Relaxed structures: FeCoNiB3

In FeCoNiB3, one Ni atom in 6 (site 2 of 2) was replaced by Li or Cu. All runs used one cell of 36 atoms, in which the atoms and the lattice relaxed.

FeCoNiB3 (Cm), spin-polarized, relaxed in r2SCAN:
{"group": "Cm", "cell": {"a": 7.261, "b": 2.898, "c": 8.92, "beta": 90.02}, "sites": [["B", "2a", 0.0698, 0.5, 0.0832], ["B", "2a", 0.0706, 0.5, 0.4168], ["B", "2a", 0.0741, 0.5, 0.7502], ["B", "2a", 0.4283, 0, 0.5861], ["B", "2a", 0.4286, 0, 0.9139], ["B", "2a", 0.4295, 0, 0.2501], ["Co", "2a", 0.1397, 0, 0.5809], ["Co", "2a", 0.3614, 0.5, 0.7465], ["Fe", "2a", 0.143, 0, 0.9183], ["Fe", "2a", 0.1433, 0, 0.2502], ["Ni", "2a", 0.3559, 0.5, 0.4208], ["Ni", "2a", 0.3559, 0.5, 0.0831]]}

FeCoNiB3 (Cm), spin-polarized, relaxed in PBEsol:
{"group": "Cm", "cell": {"a": 7.202, "b": 2.831, "c": 9.038, "beta": 90.06}, "sites": [["B", "2a", 0.0721, 0.5, 0.0827], ["B", "2a", 0.0727, 0.5, 0.4166], ["B", "2a", 0.0756, 0.5, 0.7508], ["B", "2a", 0.4276, 0, 0.9134], ["B", "2a", 0.4277, 0, 0.2502], ["B", "2a", 0.4288, 0, 0.5867], ["Co", "2a", 0.14, 0, 0.5803], ["Co", "2a", 0.3625, 0.5, 0.7474], ["Fe", "2a", 0.1391, 0, 0.25], ["Fe", "2a", 0.1395, 0, 0.9197], ["Ni", "2a", 0.3571, 0.5, 0.4182], ["Ni", "2a", 0.3574, 0.5, 0.084]]}

Li substituting for Ni (site 2 of 2) in FeCoNiB3 (Cm), 1 in 6, spin-polarized, relaxed in r2SCAN:
36
Lattice="3.6421 -4.3576 -0.0022 -3.6421 -4.3576 0.0022 0.0055 0 -8.8887" pbc="T T T"
Fe -1.047 -5.799 -8.164
Fe 2.606 -4.358 -8.165
Fe -1.047 -2.916 -8.164
B 0.514 -7.266 -8.127
B 0.526 -4.358 -8.118
B 0.514 -1.45 -8.127
B -0.546 -7.259 -6.673
B -0.533 -4.358 -6.663
B -0.546 -1.456 -6.673
Co 1.019 -5.813 -6.637
Co -2.651 -4.358 -6.617
Co 1.019 -2.902 -6.637
B 0.494 -7.231 -5.224
B 0.556 -4.358 -5.215
B 0.494 -1.484 -5.224
Co -1.023 -5.753 -5.148
Co 2.657 -4.358 -5.119
Co -1.023 -2.963 -5.148
B -0.514 -7.245 -3.705
Ni 1.062 -5.865 -3.741
Li -2.543 -4.358 -3.723
B -0.405 -4.358 -3.697
Ni 1.062 -2.851 -3.741
B -0.514 -1.47 -3.705
Fe 2.611 -4.358 -2.269
B 0.488 -7.234 -2.214
Fe -1.046 -5.78 -2.232
B 0.537 -4.358 -2.21
Fe -1.046 -2.936 -2.232
B 0.488 -1.482 -2.214
Ni -2.609 -4.358 -0.77
B -0.519 -7.264 -0.739
Ni 1.05 -5.809 -0.741
B -0.517 -4.358 -0.739
Ni 1.05 -2.906 -0.741
B -0.519 -1.451 -0.739

Li substituting for Ni (site 2 of 2) in FeCoNiB3 (Cm), 1 in 6, spin-polarized, relaxed in PBEsol:
36
Lattice="3.613 -4.2514 -0.0021 -3.613 -4.2514 0.0021 0.0053 0 -8.9913" pbc="T T T"
Fe -1.012 -5.664 -8.267
Fe 2.61 -4.251 -8.274
Fe -1.012 -2.838 -8.267
B 0.522 -7.088 -8.214
B 0.522 -4.251 -8.212
B 0.522 -1.415 -8.214
B -0.55 -7.08 -6.749
Co 1.006 -5.667 -6.72
Co -2.636 -4.251 -6.7
B -0.548 -4.251 -6.744
Co 1.006 -2.836 -6.72
B -0.55 -1.423 -6.749
B 0.493 -7.06 -5.283
B 0.537 -4.251 -5.276
B 0.493 -1.443 -5.283
Co -1.025 -5.619 -5.212
Co 2.627 -4.251 -5.181
Co -1.025 -2.884 -5.212
Ni 1.042 -5.721 -3.761
Li -2.52 -4.251 -3.761
Ni 1.042 -2.781 -3.761
B -0.526 -7.077 -3.745
B -0.432 -4.251 -3.743
B -0.526 -1.426 -3.745
Fe -1.014 -5.644 -2.254
Fe 2.622 -4.251 -2.283
Fe -1.014 -2.859 -2.254
B 0.503 -7.066 -2.244
B 0.537 -4.251 -2.243
B 0.503 -1.437 -2.244
Ni 1.034 -5.667 -0.756
Ni -2.595 -4.251 -0.78
Ni 1.034 -2.835 -0.756
B -0.526 -7.08 -0.744
B -0.525 -4.251 -0.747
B -0.526 -1.423 -0.744

Cu substituting for Ni (site 2 of 2) in FeCoNiB3 (Cm), 1 in 6, spin-polarized, relaxed in r2SCAN (doubtful):
36
Lattice="3.639 -4.3647 -0.0007 -3.639 -4.3647 0.0007 0.0019 0 -8.9183" pbc="T T T"
B 0.514 -7.276 -8.152
Fe -1.044 -5.813 -8.193
Fe 2.596 -4.365 -8.189
Fe -1.044 -2.916 -8.193
B 0.514 -1.453 -8.152
B 0.523 -4.365 -8.148
B -0.545 -7.274 -6.698
Co 1.013 -5.822 -6.664
Co -2.64 -4.365 -6.658
B -0.531 -4.365 -6.692
Co 1.013 -2.907 -6.664
B -0.545 -1.455 -6.698
B 0.503 -7.247 -5.245
Co -1.018 -5.801 -5.183
B 0.536 -4.365 -5.235
Co 2.634 -4.365 -5.161
Co -1.018 -2.928 -5.183
B 0.503 -1.483 -5.245
Ni 1.051 -5.84 -3.752
Ni 1.051 -2.889 -3.752
B -0.526 -7.255 -3.716
Cu -2.538 -4.365 -3.744
B -0.443 -4.365 -3.712
B -0.526 -1.474 -3.716
B 0.498 -7.249 -2.216
Fe -1.043 -5.811 -2.225
B 0.523 -4.365 -2.219
Fe 2.6 -4.365 -2.248
Fe -1.043 -2.918 -2.225
B 0.498 -1.48 -2.216
B -0.513 -7.28 -0.738
Ni 1.049 -5.818 -0.736
Ni -2.597 -4.365 -0.747
B -0.511 -4.365 -0.738
Ni 1.049 -2.912 -0.736
B -0.513 -1.45 -0.738

Cu substituting for Ni (site 2 of 2) in FeCoNiB3 (Cm), 1 in 6, spin-polarized, relaxed in PBEsol:
36
Lattice="3.6089 -4.2614 -0.0022 -3.6089 -4.2614 0.0022 0.0055 0 -9.0291" pbc="T T T"
Fe -1.007 -5.68 -8.302
Fe 2.607 -4.261 -8.306
Fe -1.007 -2.843 -8.302
B 0.523 -7.103 -8.248
B 0.524 -4.261 -8.248
B 0.523 -1.42 -8.248
B -0.546 -7.103 -6.783
Co 1.002 -5.679 -6.753
B -0.543 -4.261 -6.779
Co 1.002 -2.844 -6.753
B -0.546 -1.42 -6.783
Co -2.621 -4.261 -6.742
B 0.504 -7.078 -5.314
B 0.524 -4.261 -5.303
B 0.504 -1.445 -5.314
Co -1.016 -5.67 -5.249
Co 2.611 -4.261 -5.221
Co -1.016 -2.853 -5.249
B -0.537 -7.081 -3.76
Ni 1.035 -5.7 -3.776
Cu -2.518 -4.261 -3.772
B -0.459 -4.261 -3.761
Ni 1.035 -2.823 -3.776
B -0.537 -1.441 -3.76
Fe -1.008 -5.677 -2.252
B 0.528 -4.261 -2.25
Fe 2.611 -4.261 -2.278
Fe -1.008 -2.846 -2.252
B 0.511 -7.08 -2.244
B 0.511 -1.443 -2.244
Ni 1.032 -5.679 -0.755
Ni -2.586 -4.261 -0.762
Ni 1.032 -2.843 -0.755
B -0.522 -7.102 -0.742
B -0.521 -4.261 -0.744
B -0.522 -1.421 -0.742
